Relaxed structures: SrPdCuZn

In SrPdCuZn, every Pd atom was replaced by Ag, Ir or Pt. Each began in the structure of SrPdCuZn, and the atoms and the lattice relaxed within its symmetry.

SrPdCuZn (R3m), relaxed in vdW-DF3-opt2 (Quantum ESPRESSO):
{"group": "R3m", "cell": {"a": 4.325, "c": 15.498}, "sites": [["Cu", "3a", 0, 0, 0.1937], ["Pd", "3a", 0, 0, 0.8018], ["Sr", "3a", 0, 0, 0.9994], ["Zn", "3a", 0, 0, 0.4996]]}

SrPdCuZn (R3m), relaxed in BLYP (VASP):
{"group": "R3m", "cell": {"a": 4.469, "c": 16.078}, "sites": [["Cu", "3a", 0, 0, 0.8064], ["Pd", "3a", 0, 0, 0.1958], ["Sr", "3a", 0, 0, 0.9996], ["Zn", "3a", 0, 0, 0.5037]]}

SrPdCuZn (R3m), relaxed in r2SCAN+D3(BJ)-ATM (our DFT code):
{"group": "R3m", "cell": {"a": 4.312, "c": 15.703}, "sites": [["Cu", "3a", 0, 0, 0.8091], ["Pd", "3a", 0, 0, 0.1951], ["Sr", "3a", 0, 0, 0.0004], ["Zn", "3a", 0, 0, 0.501]]}

SrPdCuZn (R3m), relaxed in HSE06 (our DFT code):
{"group": "R3m", "cell": {"a": 4.391, "c": 15.85}, "sites": [["Cu", "3a", 0, 0, 0.1916], ["Pd", "3a", 0, 0, 0.8059], ["Sr", "3a", 0, 0, 0.0004], ["Zn", "3a", 0, 0, 0.4966]]}

SrPdCuZn (R3m), relaxed in HSEsol (our DFT code):
{"group": "R3m", "cell": {"a": 4.332, "c": 15.635}, "sites": [["Cu", "3a", 0, 0, 0.8087], ["Pd", "3a", 0, 0, 0.1943], ["Sr", "3a", 0, 0, 0.9997], ["Zn", "3a", 0, 0, 0.5028]]}

SrPdCuZn (R3m), relaxed in optB88-vdW (CP2K):
{"group": "R3m", "cell": {"a": 4.385, "c": 15.689}, "sites": [["Cu", "3a", 0, 0, 0.8059], ["Pd", "3a", 0, 0, 0.1983], ["Sr", "3a", 0, 0, 0.0006], ["Zn", "3a", 0, 0, 0.5007]]}

SrAgCuZn (R3m), relaxed in PBEsol (our DFT code):
{"group": "R3m", "cell": {"a": 4.373, "c": 15.782}, "sites": [["Ag", "3a", 0, 0, 0.7997], ["Cu", "3a", 0, 0, 0.1905], ["Sr", "3a", 0, 0, 0.9962], ["Zn", "3a", 0, 0, 0.5081]]}

SrAgCuZn (R3m), relaxed in r2SCAN+D3(BJ)-ATM (our DFT code):
{"group": "R3m", "cell": {"a": 4.383, "c": 15.912}, "sites": [["Ag", "3a", 0, 0, 0.2008], ["Cu", "3a", 0, 0, 0.8095], ["Sr", "3a", 0, 0, 0.0043], ["Zn", "3a", 0, 0, 0.4908]]}

SrAgCuZn (R3m), relaxed in HSE06 (our DFT code):
{"group": "R3m", "cell": {"a": 4.477, "c": 16.18}, "sites": [["Ag", "3a", 0, 0, 0.1995], ["Cu", "3a", 0, 0, 0.8096], ["Sr", "3a", 0, 0, 0.0034], ["Zn", "3a", 0, 0, 0.493]]}

SrAgCuZn (R3m), relaxed in HSEsol (our DFT code):
{"group": "R3m", "cell": {"a": 4.413, "c": 15.928}, "sites": [["Ag", "3a", 0, 0, 0.8012], ["Cu", "3a", 0, 0, 0.1899], ["Sr", "3a", 0, 0, 0.997], ["Zn", "3a", 0, 0, 0.5063]]}

SrAgCuZn (R3m), relaxed in optB88-vdW (CP2K):
{"group": "R3m", "cell": {"a": 4.467, "c": 15.88}, "sites": [["Ag", "3a", 0, 0, 0.2061], ["Cu", "3a", 0, 0, 0.8055], ["Sr", "3a", 0, 0, 0.0054], ["Zn", "3a", 0, 0, 0.4885]]}

SrIrCuZn (R3m), relaxed in r2SCAN+D3(BJ)-ATM (our DFT code):
{"group": "R3m", "cell": {"a": 4.302, "c": 15.661}, "sites": [["Cu", "3a", 0, 0, 0.1875], ["Ir", "3a", 0, 0, 0.8118], ["Sr", "3a", 0, 0, 0.0025], ["Zn", "3a", 0, 0, 0.4928]]}

SrIrCuZn (R3m), relaxed in HSE06 (our DFT code):
{"group": "R3m", "cell": {"a": 4.352, "c": 15.714}, "sites": [["Cu", "3a", 0, 0, 0.8115], ["Ir", "3a", 0, 0, 0.1885], ["Sr", "3a", 0, 0, 0.9972], ["Zn", "3a", 0, 0, 0.5083]]}

SrIrCuZn (R3m), relaxed in HSEsol (our DFT code):
{"group": "R3m", "cell": {"a": 4.305, "c": 15.519}, "sites": [["Cu", "3a", 0, 0, 0.8117], ["Ir", "3a", 0, 0, 0.1888], ["Sr", "3a", 0, 0, 0.9973], ["Zn", "3a", 0, 0, 0.5076]]}

SrIrCuZn (R3m), relaxed in optB88-vdW (CP2K):
{"group": "R3m", "cell": {"a": 4.371, "c": 15.683}, "sites": [["Cu", "3a", 0, 0, 0.809], ["Ir", "3a", 0, 0, 0.1901], ["Sr", "3a", 0, 0, 0.9971], ["Zn", "3a", 0, 0, 0.5094]]}

SrPtCuZn (R3m), relaxed in vdW-DF3-opt2 (Quantum ESPRESSO):
{"group": "R3m", "cell": {"a": 4.334, "c": 15.482}, "sites": [["Cu", "3a", 0, 0, 0.8067], ["Pt", "3a", 0, 0, 0.1962], ["Sr", "3a", 0, 0, 0.9985], ["Zn", "3a", 0, 0, 0.5041]]}

SrPtCuZn (R3m), relaxed in BLYP (VASP):
{"group": "R3m", "cell": {"a": 4.478, "c": 16.033}, "sites": [["Cu", "3a", 0, 0, 0.8065], ["Pt", "3a", 0, 0, 0.1941], ["Sr", "3a", 0, 0, 0.9973], ["Zn", "3a", 0, 0, 0.5076]]}

SrPtCuZn (R3m), relaxed in HSEsol (our DFT code):
{"group": "R3m", "cell": {"a": 4.341, "c": 15.559}, "sites": [["Cu", "3a", 0, 0, 0.1908], ["Pt", "3a", 0, 0, 0.8073], ["Sr", "3a", 0, 0, 0.0027], ["Zn", "3a", 0, 0, 0.4938]]}

SrPtCuZn (R3m), relaxed in optB88-vdW (CP2K):
{"group": "R3m", "cell": {"a": 4.4, "c": 15.666}, "sites": [["Cu", "3a", 0, 0, 0.1943], ["Pt", "3a", 0, 0, 0.804], ["Sr", "3a", 0, 0, 0.0021], ["Zn", "3a", 0, 0, 0.4941]]}
